Relaxed structures: Ni2In

In Ni2In, every Ni atom was replaced by Pd or Au. Each began in the structure of Ni2In, and the atoms and the lattice relaxed within its symmetry.

Ni2In (Fd-3m), relaxed in LDA (Quantum ESPRESSO):
{"group": "Fd-3m", "origin": 2, "cell": {"a": 6.777}, "sites": [["In", "8b", 0.125, 0.125, 0.625], ["Ni", "16c", 0, 0, 0]]}

Ni2In (Fd-3m), relaxed in TPSS (VASP):
{"group": "Fd-3m", "origin": 2, "cell": {"a": 6.885}, "sites": [["In", "8b", 0.125, 0.125, 0.625], ["Ni", "16c", 0, 0, 0]]}

Ni2In (Fd-3m), relaxed in OFR2 (VASP):
{"group": "Fd-3m", "origin": 2, "cell": {"a": 6.855}, "sites": [["In", "8b", 0.125, 0.125, 0.625], ["Ni", "16c", 0, 0, 0]]}

Ni2In (Fd-3m), relaxed in optB88-vdW (SIESTA):
{"group": "Fd-3m", "origin": 2, "cell": {"a": 6.991}, "sites": [["In", "8b", 0.125, 0.125, 0.625], ["Ni", "16c", 0, 0, 0]]}

Pd2In (Fd-3m), unstable to distortion according to a learned potential, relaxed in PBEsol (VASP):
{"group": "Fd-3m", "origin": 2, "cell": {"a": 7.45}, "sites": [["In", "8b", 0.125, 0.125, 0.625], ["Pd", "16c", 0, 0, 0]]}

Pd2In (Fd-3m), unstable to distortion according to a learned potential, relaxed in LDA (Quantum ESPRESSO):
{"group": "Fd-3m", "origin": 2, "cell": {"a": 7.383}, "sites": [["In", "8b", 0.125, 0.125, 0.625], ["Pd", "16c", 0, 0, 0]]}

Pd2In (Fd-3m), unstable to distortion according to a learned potential, relaxed in TPSS (VASP):
{"group": "Fd-3m", "origin": 2, "cell": {"a": 7.507}, "sites": [["In", "8b", 0.125, 0.125, 0.625], ["Pd", "16c", 0, 0, 0]]}

Pd2In (Fd-3m), unstable to distortion according to a learned potential, relaxed in OFR2 (VASP):
{"group": "Fd-3m", "origin": 2, "cell": {"a": 7.461}, "sites": [["In", "8b", 0.125, 0.125, 0.625], ["Pd", "16c", 0, 0, 0]]}

Pd2In (Fd-3m), unstable to distortion according to a learned potential, relaxed in optB88-vdW (SIESTA):
{"group": "Fd-3m", "origin": 2, "cell": {"a": 7.612}, "sites": [["In", "8b", 0.125, 0.125, 0.625], ["Pd", "16c", 0, 0, 0]]}

Au2In (Fd-3m), unstable to distortion according to a learned potential, relaxed in PBEsol (VASP):
{"group": "Fd-3m", "origin": 2, "cell": {"a": 7.797}, "sites": [["Au", "16c", 0, 0, 0], ["In", "8b", 0.125, 0.125, 0.625]]}

Au2In (Fd-3m), unstable to distortion according to a learned potential, relaxed in LDA (Quantum ESPRESSO):
{"group": "Fd-3m", "origin": 2, "cell": {"a": 7.719}, "sites": [["Au", "16c", 0, 0, 0], ["In", "8b", 0.125, 0.125, 0.625]]}

Au2In (Fd-3m), unstable to distortion according to a learned potential, relaxed in TPSS (VASP):
{"group": "Fd-3m", "origin": 2, "cell": {"a": 7.869}, "sites": [["Au", "16c", 0, 0, 0], ["In", "8b", 0.125, 0.125, 0.625]]}

Au2In (Fd-3m), unstable to distortion according to a learned potential, relaxed in OFR2 (VASP):
{"group": "Fd-3m", "origin": 2, "cell": {"a": 7.822}, "sites": [["Au", "16c", 0, 0, 0], ["In", "8b", 0.125, 0.125, 0.625]]}

Au2In (Fd-3m), unstable to distortion according to a learned potential, relaxed in optB88-vdW (SIESTA):
{"group": "Fd-3m", "origin": 2, "cell": {"a": 7.997}, "sites": [["Au", "16c", 0, 0, 0], ["In", "8b", 0.125, 0.125, 0.625]]}

Pd2In (Fd-3m), held on the lattice of Ni2In, relaxed in r2SCAN (VASP):
{"group": "Fd-3m", "origin": 2, "cell": {"a": 6.884}, "sites": [["In", "8b", 0.125, 0.125, 0.625], ["Pd", "16c", 0, 0, 0]]}

Pd2In (Fd-3m), held on the lattice of Ni2In, relaxed in PBEsol (VASP):
{"group": "Fd-3m", "origin": 2, "cell": {"a": 6.857}, "sites": [["In", "8b", 0.125, 0.125, 0.625], ["Pd", "16c", 0, 0, 0]]}

Pd2In (Fd-3m), held on the lattice of Ni2In, relaxed in LDA (Quantum ESPRESSO):
{"group": "Fd-3m", "origin": 2, "cell": {"a": 6.777}, "sites": [["In", "8b", 0.125, 0.125, 0.625], ["Pd", "16c", 0, 0, 0]]}

Pd2In (Fd-3m), held on the lattice of Ni2In, relaxed in TPSS (VASP):
{"group": "Fd-3m", "origin": 2, "cell": {"a": 6.885}, "sites": [["In", "8b", 0.125, 0.125, 0.625], ["Pd", "16c", 0, 0, 0]]}

Pd2In (Fd-3m), held on the lattice of Ni2In, relaxed in OFR2 (VASP):
{"group": "Fd-3m", "origin": 2, "cell": {"a": 6.855}, "sites": [["In", "8b", 0.125, 0.125, 0.625], ["Pd", "16c", 0, 0, 0]]}

Pd2In (Fd-3m), held on the lattice of Ni2In, relaxed in optB88-vdW (SIESTA):
{"group": "Fd-3m", "origin": 2, "cell": {"a": 6.991}, "sites": [["In", "8b", 0.125, 0.125, 0.625], ["Pd", "16c", 0, 0, 0]]}
